WNbS2Te2 (P3m1)

This crystal was derived from WMoS2Te2 (P3m1; itself made from MoTe2 by substitution) by replacing Mo by Nb.

Method
We optimised the atoms and lattice with plane-wave rVV10 in our DFT code, keeping the symmetry. We then ran r2SCAN+rVV10 (VASP) on the result.

Computing times, on virtual CPUs of a shared Intel Xeon (Granite Rapids) server
Method | k-points | One run
rVV10 (our DFT code) | 14×14×3 | 1.8 min on 1 CPU
r2SCAN+rVV10 (VASP) | 14×14×3 | not given
One run is the wall time to compute the 6-atom cell from scratch, at fixed geometry with those k-points, plus any analysis of its bands, orbitals and charges, which differs between methods.

The density of states is a broadened average over interpolated bands, and can be 20% or more from the value at the Fermi level itself. The formation energy's elemental references include the S8 molecule. The geometry comes from the rVV10 functional, which tends to make lattice constants too large, by up to about 3%.

Structure
The crystal is trigonal (P3m1). Its primitive cell in JSON:
{"lattice_angstrom": [[3.4791, 0.0, 0.0], [-1.7396, 3.013, 0.0], [0.0, 0.0, 13.3272]], "species": ["S", "S", "Nb", "Te", "Te", "W"], "fractional": [[0.6667, 0.3333, 0.1112], [0.3333, 0.6667, 0.8864], [0.3333, 0.6667, 0.2204], [0.3333, 0.6667, 0.6343], [0.6667, 0.3333, 0.3705], [0.6667, 0.3333, 0.7772]]}

Properties
Method | Formation energy (eV/atom) | Volume per atom (Å³) | Density of states at E_F (states/eV per atom)
rVV10 | −0.541 | 23.28 | 0.86
r2SCAN+rVV10 | n/a | n/a | 0.79

It has no band gap in rVV10, and the states at the Fermi level are mainly Nb d.